Relaxed structures: Ca2SiCO6

The amount of Na in Ca2SiCO6 was varied, by putting it in place of one Ca atom in cells of 40 and 20 atoms. In each cell the atoms and the lattice relaxed.

Na substituting for Ca in Ca2SiCO6 (R32), 12.5% Na, spin-polarized, relaxed in PBE (VASP):
{"group": "R3", "cell": {"a": 10.581, "c": 17.06}, "sites": [["C", "3a", 0, 0, 0.7491], ["C", "9b", 0.1687, 0.8302, 0.0844], ["Ca", "3a", 0, 0, 0.5032], ["Ca", "9b", 0.0013, 0.5008, 0.5007], ["Ca", "9b", 0.167, 0.8325, 0.3323], ["Na", "3a", 0, 0, 0.9953], ["O", "9b", 0.0005, 0.8771, 0.7489], ["O", "9b", 0.0008, 0.1498, 0.2498], ["O", "9b", 0.0008, 0.6494, 0.2501], ["O", "9b", 0.0184, 0.1831, 0.5853], ["O", "9b", 0.0456, 0.8269, 0.0868], ["O", "9b", 0.0462, 0.3374, 0.084], ["O", "9b", 0.1633, 0.4811, 0.5794], ["O", "9b", 0.1713, 0.7078, 0.0826], ["Si", "3a", 0, 0, 0.2497], ["Si", "9b", 0.1666, 0.3348, 0.5832]]}

Na substituting for Ca in Ca2SiCO6 (R32), 25% Na, spin-polarized, relaxed in PBE (VASP):
20
Lattice="-5.304 0 0 2.652 -4.5934 0 2.652 -1.5311 11.432" pbc="T T T"
O -0.589 -4.211 1.517
C 0 -3.062 1.515
O 1.289 -2.998 1.517
O -0.701 -1.978 1.517
Ca -2.652 -1.531 2.916
O 1.071 -4.583 4.307
Si 2.652 -4.593 4.312
O -1.852 -3.23 4.307
O 0.781 -1.375 4.307
Ca 0 -3.062 5.747
O -0.661 -5.001 7.097
O 2.009 -2.665 7.097
C -2.652 -1.531 7.1
O -1.348 -1.521 7.097
Ca 2.652 -4.593 8.569
O 0.827 -4.406 9.943
O -1.577 -3.107 9.943
O 0.75 -1.674 9.943
Si 0 -3.062 9.969
Na -2.652 -1.531 11.318
